Crystal record: Mg2TiAu3 (P4/mmm)

The starting structure is a calculated one from the Alexandria database (agm005771539).

Method
r2SCAN: meta-GGA DFT (our DFT code), gave the structure
HSE06: hybrid DFT (our DFT code), at the r2SCAN geometry
PBEsol: plane-wave DFT (our DFT code), relaxed for itself

Computing times, on virtual CPUs of a shared Intel Xeon server
Method | k-points | One run
r2SCAN (our DFT code) | 11×11×4 | 1.9 min on 1 CPU
r2SCAN (VASP) | 11×11×4 | not given
PBEsol (our DFT code) | 11×11×4 | 75 s on 1 CPU
mBEEF (VASP) | 11×11×4 | not given
r2SCAN (our DFT code, second run) | 11×11×4 | 82 s on 1 CPU
HSE06 (our DFT code) | 10×10×4 | 39 s on 16 CPUs
PBEsol+DMFT (w2dynamics) | 12×12×4 | not given
One run is the wall time to compute the 6-atom cell from scratch, at fixed geometry with those k-points, plus any analysis of its bands, orbitals and charges, which differs between methods. DMFT's k-points and times are for primitive cells, which can have fewer atoms, and one run covers its bands and all the iterations of its loop.

r2SCAN tends to overstate a metal's moments. HSE06 tends to make a metal's bands too wide and its moments too large, so a GGA is often nearer to measurement. The density of states is a broadened average over interpolated bands, and can be 20% or more from the value at the Fermi level itself. Bulk Mg2TiAu3 was computed with parallel spins. At its relaxed geometry under PBEsol, one antiparallel start ends within 15 meV per magnetic atom, so the true order is left open. That test may not hold for r2SCAN, which finds much larger moments.

Properties
Property | Method and value
Formation energy (eV/atom) | r2SCAN gives −0.546, PBEsol gives −0.526
Spin moment per atom (μB) | r2SCAN gives 0.19, HSE06 gives 0.22, PBEsol gives 0.13
Volume per atom (Å³) | r2SCAN gives 17.35, PBEsol gives 17.08
Bulk modulus (GPa) | PBEsol gives 107
Density of states at E_F (states/eV per atom) | r2SCAN gives 0.46, HSE06 gives 0.36, PBEsol gives 0.53
Highest phonon at Γ (cm⁻¹) | PBEsol gives 256

It has no band gap in r2SCAN. It has none in HSE06 either. The force field EAM has no result, as it relaxes the parent to another structure. Dynamical mean-field theory (PBEsol+DMFT in w2dynamics; U = 3.7 eV and J = 0.57 eV on Ti d) describes the paramagnet at 600 K. Such results depend on U and J. The paramagnet is a metal whose quasiparticles are damped, so its mass enhancement is rough. It has a mass enhancement of 1.5 and no large unscreened d moment.

Stability
At 0 K, PBEsol finds no imaginary vibration at the zone centre.

Structure
The crystal is tetragonal (P4/mmm). Its primitive cell in POSCAR format:
Mg2TiAu3
1.0
3.1586 0 0
0 3.1586 0
0 0 10.4321
Mg Ti Au
2 1 3
Direct
0 0 0.3333
0 0 0.6667
0 0 0
0.5 0.5 0.5
0.5 0.5 0.1656
0.5 0.5 0.8344